Trigonal TiMo3Se3Te5 from first principles

The starting structure is that of MoTe2 (P6_3/mmc), with 1/4 of the Mo replaced by Ti and 3/8 of the Te replaced by Se in one ordered arrangement.

We optimised the atoms and lattice with plane-wave rev-vdW-DF2 in VASP, keeping the symmetry.

Computing times, on virtual CPUs of a shared server
Method | k-points | One run
rev-vdW-DF2 (VASP) | 10×10×1 | 3.6 min on 8 CPUs
SCAN (VASP) | 10×10×1 | 37 min on 2 CPUs
One run is the wall time to compute the 12-atom cell from scratch, at fixed geometry with those k-points, plus any analysis of its bands, orbitals and charges, which differs between methods.

The density of states is a broadened average over interpolated bands, and can be 20% or more from the value at the Fermi level itself.

Trigonal, P3m1 (No. 156), with a = 3.488 Å, c = 27.060 Å
Ti 1b (1/3, 2/3, 0.8654)
Se 1b (1/3, 2/3, 0.1911), 1a (0, 0, 0.8089), 1b (1/3, 2/3, 0.5619)
Mo 1a (0, 0, 0.1324), 1b (1/3, 2/3, 0.3766), 1a (0, 0, 0.6207)
Te 1a (0, 0, 0.3089), 1b (1/3, 2/3, 0.0638), 1a (0, 0, 0.4443), 1b (1/3, 2/3, 0.6892), 1a (0, 0, 0.9368)

Formation energy (eV/atom): rev-vdW-DF2 gives −0.486
Volume per atom (Å³): rev-vdW-DF2 gives 23.75
Density of states within 0.4 eV of E_F (states/eV per atom): rev-vdW-DF2 gives 0.30

It has no band gap in rev-vdW-DF2.